Relaxed structures: Mg2SnGeN4

Biaxial strain was applied to Mg2SnGeN4 in the (100) plane. Positive strain is tensile. Indices refer to the conventional cell of the ordered crystal (Pc). The atoms and the rest of the lattice relaxed, so that the only stress is the imposed one.

Mg2SnGeN4 (Pc), relaxed in PBE (VASP):
{"group": "Pc", "cell": {"a": 5.382, "b": 6.819, "c": 5.743, "beta": 90.02}, "sites": [["Ge", "2a", 0.0007, 0.3827, 0.5795], ["Mg", "2a", 0.4941, 0.3801, 0.9136], ["Mg", "2a", 0.996, 0.1325, 0.0816], ["N", "2a", 0.35, 0.3776, 0.5805], ["N", "2a", 0.3868, 0.1259, 0.0812], ["N", "2a", 0.8874, 0.146, 0.4419], ["N", "2a", 0.889, 0.3972, 0.8972], ["Sn", "2a", 0.4981, 0.1323, 0.4245]]}

Mg2SnGeN4 (Pc), -0.75% biaxial strain in the (100) plane, relaxed in PBE (VASP):
{"group": "Pc", "cell": {"a": 5.408, "b": 6.767, "c": 5.7, "beta": 90.01}, "sites": [["Ge", "2a", 0.0012, 0.3825, 0.5797], ["Mg", "2a", 0.4954, 0.3802, 0.9138], ["Mg", "2a", 0.9974, 0.1324, 0.0813], ["N", "2a", 0.3486, 0.378, 0.581], ["N", "2a", 0.3855, 0.1261, 0.0807], ["N", "2a", 0.8866, 0.1454, 0.4414], ["N", "2a", 0.8881, 0.3968, 0.8977], ["Sn", "2a", 0.4994, 0.1327, 0.4243]]}

Mg2SnGeN4 (Pc), +0.75% biaxial strain in the (100) plane, relaxed in PBE (VASP):
{"group": "Pc", "cell": {"a": 5.356, "b": 6.87, "c": 5.786, "beta": 90.03}, "sites": [["Ge", "2a", 0.0001, 0.383, 0.5792], ["Mg", "2a", 0.4928, 0.3799, 0.9134], ["Mg", "2a", 0.9945, 0.1326, 0.0819], ["N", "2a", 0.3514, 0.3772, 0.58], ["N", "2a", 0.3882, 0.1257, 0.0818], ["N", "2a", 0.8883, 0.1466, 0.4424], ["N", "2a", 0.89, 0.3976, 0.8967], ["Sn", "2a", 0.4967, 0.132, 0.4247]]}

Mg2SnGeN4 (Pc), +1.5% biaxial strain in the (100) plane, relaxed in PBE (VASP):
{"group": "Pc", "cell": {"a": 5.329, "b": 6.921, "c": 5.829, "beta": 90.03}, "sites": [["Ge", "2a", 0.9996, 0.3832, 0.5789], ["Mg", "2a", 0.4914, 0.3798, 0.9131], ["Mg", "2a", 0.9931, 0.1328, 0.0822], ["N", "2a", 0.3528, 0.3769, 0.5795], ["N", "2a", 0.3896, 0.1254, 0.0824], ["N", "2a", 0.8892, 0.1472, 0.4429], ["N", "2a", 0.891, 0.3979, 0.8962], ["Sn", "2a", 0.4953, 0.1317, 0.4249]]}

Mg2SnGeN4 (Pc), +1.5% biaxial strain in the (100) plane, other dimensions held, relaxed in PBE (VASP):
{"group": "Pc", "cell": {"a": 5.382, "b": 6.921, "c": 5.829, "beta": 90.02}, "sites": [["Ge", "2a", 0.0001, 0.3829, 0.5787], ["Mg", "2a", 0.4921, 0.3799, 0.913], ["Mg", "2a", 0.9948, 0.1325, 0.0825], ["N", "2a", 0.3511, 0.3766, 0.5793], ["N", "2a", 0.389, 0.1251, 0.0827], ["N", "2a", 0.8877, 0.1472, 0.4428], ["N", "2a", 0.8906, 0.398, 0.896], ["Sn", "2a", 0.4966, 0.1318, 0.425]]}
